Relaxed structures: TiMoAuAl

One point defect at a time was put into TiMoAuAl: Al-on-Ti antisite; He interstitial. The perfect cell has 32 atoms. Its lattice was held, and the atoms relaxed.

A neutral Al-on-Ti antisite in TiMoAuAl (Pmmm), 32-atom cell, relaxed in r2SCAN:
{"group": "Fmmm", "cell": {"a": 8.856, "b": 13.72, "c": 16.401}, "sites": [["Al", "4a", 0, 0, 0], ["Al", "16j", 0.25, 0.25, 0.1255], ["Al", "16n", 0.2497, 0, 0.374], ["Au", "16k", 0.25, 0.1258, 0.25], ["Au", "16o", 0.248, 0.1253, 0], ["Mo", "16m", 0, 0.1239, 0.3748], ["Mo", "16m", 0, 0.1247, 0.1239], ["Ti", "4b", 0, 0, 0.5], ["Ti", "8c", 0, 0.25, 0.25], ["Ti", "8h", 0, 0.2471, 0.5], ["Ti", "8i", 0, 0, 0.2485]]}

A neutral Al-on-Ti antisite in TiMoAuAl (Pmmm), 32-atom cell, relaxed in PBEsol:
{"group": "Fmmm", "cell": {"a": 8.785, "b": 13.737, "c": 16.234}, "sites": [["Al", "4a", 0, 0, 0], ["Al", "16j", 0.25, 0.25, 0.1254], ["Al", "16n", 0.2496, 0, 0.374], ["Au", "16k", 0.25, 0.1259, 0.25], ["Au", "16o", 0.2477, 0.1254, 0], ["Mo", "16m", 0, 0.1238, 0.3748], ["Mo", "16m", 0, 0.1249, 0.1242], ["Ti", "4b", 0, 0, 0.5], ["Ti", "8c", 0, 0.25, 0.25], ["Ti", "8h", 0, 0.247, 0.5], ["Ti", "8i", 0, 0, 0.2481]]}

A neutral He interstitial in TiMoAuAl (Pmmm), 32-atom cell, relaxed in r2SCAN:
33
Lattice="-6.8598 0 -4.4281 6.8598 0 -4.4281 0 -8.2006 -4.4281" pbc="T T T"
Al -0.199 -6.161 -10.928
Mo -1.763 -6.16 -8.789
Mo 1.715 -6.159 -8.836
Mo 5.193 -6.16 -8.789
Ti -3.43 -4.081 -8.829
Ti -0.007 -4.103 -8.821
Ti 3.437 -4.103 -8.821
Mo -1.715 -2.06 -8.819
Mo 1.715 -2.058 -8.817
Ti 0 -0.038 -8.828
He -5.145 -6.152 -7.338
Al -0.061 -6.16 -6.643
Al 3.491 -6.16 -6.643
Au -1.711 -4.079 -6.597
Au 1.715 -4.11 -6.627
Au 5.141 -4.079 -6.597
Au -5.145 -3.984 -6.579
Al -0.012 -2.082 -6.614
Al 3.442 -2.082 -6.614
Al -3.417 -2.036 -6.615
Au 1.715 -0.13 -6.582
Au -1.719 -0.04 -6.597
Al -3.231 -6.161 -6.5
Mo 1.715 -6.161 -4.587
Ti 0 -4.081 -4.4
Mo -1.715 -2.06 -4.391
Mo 1.715 -2.06 -4.389
Ti -3.429 -0.038 -4.4
Ti -0.007 -0.017 -4.393
Ti 3.437 -0.017 -4.393
Al -0.013 -2.036 -2.187
Au -1.711 -0.04 -2.169
Au 1.715 -0.009 -2.2

A neutral He interstitial in TiMoAuAl (Pmmm), 32-atom cell, relaxed in PBEsol:
33
Lattice="-6.8686 0 -4.3926 6.8686 0 -4.3926 0 -8.1169 -4.3926" pbc="T T T"
Al -0.179 -6.098 -10.844
Mo 1.717 -6.097 -8.763
Ti -0.008 -4.061 -8.75
Ti 3.442 -4.061 -8.75
Ti -3.434 -4.042 -8.756
Ti -0.001 -0.035 -8.755
Mo -1.766 -6.097 -8.723
Mo 5.2 -6.097 -8.723
Mo -1.717 -2.039 -8.748
Mo 1.717 -2.035 -8.744
He -5.151 -6.089 -7.281
Al -0.056 -6.097 -6.593
Al 3.49 -6.097 -6.593
Au 1.717 -4.068 -6.574
Al -0.012 -2.062 -6.559
Al 3.447 -2.062 -6.559
Al -3.421 -2.015 -6.559
Al -3.256 -6.098 -6.451
Au -1.714 -4.04 -6.544
Au 5.148 -4.04 -6.544
Au -5.151 -3.941 -6.523
Au 1.717 -0.13 -6.526
Au -1.721 -0.037 -6.545
Mo 1.717 -6.099 -4.55
Ti -0.001 -4.042 -4.363
Mo -1.717 -2.039 -4.355
Mo 1.717 -2.041 -4.352
Ti -3.433 -0.035 -4.363
Ti -0.008 -0.016 -4.358
Ti 3.442 -0.016 -4.358
Al -0.013 -2.015 -2.167
Au -1.713 -0.037 -2.152
Au 1.717 -0.009 -2.182
